Relaxed structures: Cu5Ge

Biaxial strain was applied to Cu5Ge in the (100) plane. Positive strain is tensile. The atoms and the rest of the lattice relaxed, so that the only stress is the imposed one.

Cu5Ge (C2/m), relaxed in r2SCAN (VASP):
{"group": "C2/m", "cell": {"a": 8.081, "b": 3.693, "c": 5.117, "beta": 108.76}, "sites": [["Cu", "2a", 0, 0, 0], ["Cu", "4i", 0.1635, 0.5, 0.8363], ["Cu", "4i", 0.1704, 0.5, 0.3293], ["Ge", "2c", 0, 0, 0.5]]}

Cu5Ge (C2/m), relaxed in PBEsol (GPAW):
{"group": "C2/m", "cell": {"a": 8.099, "b": 3.68, "c": 5.115, "beta": 108.96}, "sites": [["Cu", "2a", 0, 0, 0], ["Cu", "4i", 0.1643, 0.5, 0.8364], ["Cu", "4i", 0.17, 0.5, 0.3292], ["Ge", "2c", 0, 0, 0.5]]}

Cu5Ge (C2/m), -1.2% biaxial strain in the (100) plane, relaxed in r2SCAN (VASP):
{"group": "C2/m", "cell": {"a": 8.139, "b": 3.648, "c": 5.056, "beta": 108.05}, "sites": [["Cu", "2a", 0, 0, 0], ["Cu", "4i", 0.164, 0.5, 0.836], ["Cu", "4i", 0.1698, 0.5, 0.3298], ["Ge", "2c", 0, 0, 0.5]]}

Cu5Ge (C2/m), -1.2% biaxial strain in the (100) plane, relaxed in PBEsol (GPAW):
{"group": "C2/m", "cell": {"a": 8.161, "b": 3.635, "c": 5.054, "beta": 108.24}, "sites": [["Cu", "2a", 0, 0, 0], ["Cu", "4i", 0.1648, 0.5, 0.8362], ["Cu", "4i", 0.1694, 0.5, 0.3297], ["Ge", "2c", 0, 0, 0.5]]}

Cu5Ge (C2/m), -2.4% biaxial strain in the (100) plane, relaxed in r2SCAN (VASP):
{"group": "C2/m", "cell": {"a": 8.217, "b": 3.604, "c": 4.995, "beta": 107.4}, "sites": [["Cu", "2a", 0, 0, 0], ["Cu", "4i", 0.1645, 0.5, 0.8358], ["Cu", "4i", 0.1693, 0.5, 0.3301], ["Ge", "2c", 0, 0, 0.5]]}

Cu5Ge (C2/m), -2.4% biaxial strain in the (100) plane, relaxed in PBEsol (GPAW):
{"group": "C2/m", "cell": {"a": 8.248, "b": 3.591, "c": 4.993, "beta": 107.64}, "sites": [["Cu", "2a", 0, 0, 0], ["Cu", "4i", 0.1653, 0.5, 0.8361], ["Cu", "4i", 0.1688, 0.5, 0.3301], ["Ge", "2c", 0, 0, 0.5]]}

Cu5Ge (C2/m), -3.6% biaxial strain in the (100) plane, relaxed in r2SCAN (VASP):
{"group": "C2/m", "cell": {"a": 8.33, "b": 3.559, "c": 4.934, "beta": 107.1}, "sites": [["Cu", "2a", 0, 0, 0], ["Cu", "4i", 0.165, 0.5, 0.8356], ["Cu", "4i", 0.1688, 0.5, 0.3304], ["Ge", "2c", 0, 0, 0.5]]}

Cu5Ge (C2/m), -3.6% biaxial strain in the (100) plane, relaxed in PBEsol (GPAW):
{"group": "C2/m", "cell": {"a": 8.369, "b": 3.547, "c": 4.931, "beta": 107.35}, "sites": [["Cu", "2a", 0, 0, 0], ["Cu", "4i", 0.1658, 0.5, 0.8359], ["Cu", "4i", 0.1682, 0.5, 0.3305], ["Ge", "2c", 0, 0, 0.5]]}

Cu5Ge (C2/m), -3.6% biaxial strain in the (100) plane, other dimensions held, relaxed in r2SCAN (VASP):
{"group": "C2/m", "cell": {"a": 8.053, "b": 3.559, "c": 4.933, "beta": 108.14}, "sites": [["Cu", "2a", 0, 0, 0], ["Cu", "4i", 0.1645, 0.5, 0.8355], ["Cu", "4i", 0.1693, 0.5, 0.3303], ["Ge", "2c", 0, 0, 0.5]]}

Cu5Ge (C2/m), -3.6% biaxial strain in the (100) plane, other dimensions held, relaxed in PBEsol (GPAW):
{"group": "C2/m", "cell": {"a": 8.068, "b": 3.547, "c": 4.931, "beta": 108.31}, "sites": [["Cu", "2a", 0, 0, 0], ["Cu", "4i", 0.1651, 0.5, 0.8357], ["Cu", "4i", 0.169, 0.5, 0.3303], ["Ge", "2c", 0, 0, 0.5]]}
